Relaxed structures: PdNi2AgIn2

In PdNi2AgIn2, every Ag atom was replaced by Co, Cu or Au. Each began in the structure of PdNi2AgIn2, and the atoms and the lattice relaxed within its symmetry.

PdNi2AgIn2 (Cmmm), relaxed in PBEsol (VASP):
{"group": "Cmmm", "cell": {"a": 5.422, "b": 8.97, "c": 4.31}, "sites": [["Ag", "2b", 0, 0.5, 0], ["In", "4j", 0, 0.1869, 0.5], ["Ni", "4e", 0.25, 0.25, 0], ["Pd", "2a", 0, 0, 0]]}

PdNi2CoIn2 (Cmmm), spin-polarized, relaxed in PBEsol (VASP):
{"group": "Cmmm", "cell": {"a": 5.106, "b": 8.781, "c": 4.441}, "sites": [["Co", "2b", 0, 0.5, 0], ["In", "4j", 0, 0.1765, 0.5], ["Ni", "4e", 0.25, 0.25, 0], ["Pd", "2a", 0, 0, 0]]}

PdNi2CuIn2 (Cmmm), relaxed in PBEsol (VASP):
{"group": "Cmmm", "cell": {"a": 5.156, "b": 8.847, "c": 4.4}, "sites": [["Cu", "2b", 0, 0.5, 0], ["In", "4j", 0, 0.1787, 0.5], ["Ni", "4e", 0.25, 0.25, 0], ["Pd", "2a", 0, 0, 0]]}

PdNi2AuIn2 (Cmmm), relaxed in PBEsol (VASP):
{"group": "Cmmm", "cell": {"a": 5.412, "b": 8.864, "c": 4.348}, "sites": [["Au", "2b", 0, 0.5, 0], ["In", "4j", 0, 0.1887, 0.5], ["Ni", "4e", 0.25, 0.25, 0], ["Pd", "2a", 0, 0, 0]]}

PdNi2CoIn2 (Cmmm), held on the lattice of PdNi2AgIn2, spin-polarized, relaxed in r2SCAN (VASP):
{"group": "Cmmm", "cell": {"a": 5.49, "b": 9.041, "c": 4.318}, "sites": [["Co", "2b", 0, 0.5, 0], ["In", "4j", 0, 0.1879, 0.5], ["Ni", "4e", 0.25, 0.25, 0], ["Pd", "2a", 0, 0, 0]]}

PdNi2CoIn2 (Cmmm), held on the lattice of PdNi2AgIn2, spin-polarized, relaxed in PBEsol (VASP):
{"group": "Cmmm", "cell": {"a": 5.422, "b": 8.97, "c": 4.31}, "sites": [["Co", "2b", 0, 0.5, 0], ["In", "4j", 0, 0.1862, 0.5], ["Ni", "4e", 0.25, 0.25, 0], ["Pd", "2a", 0, 0, 0]]}
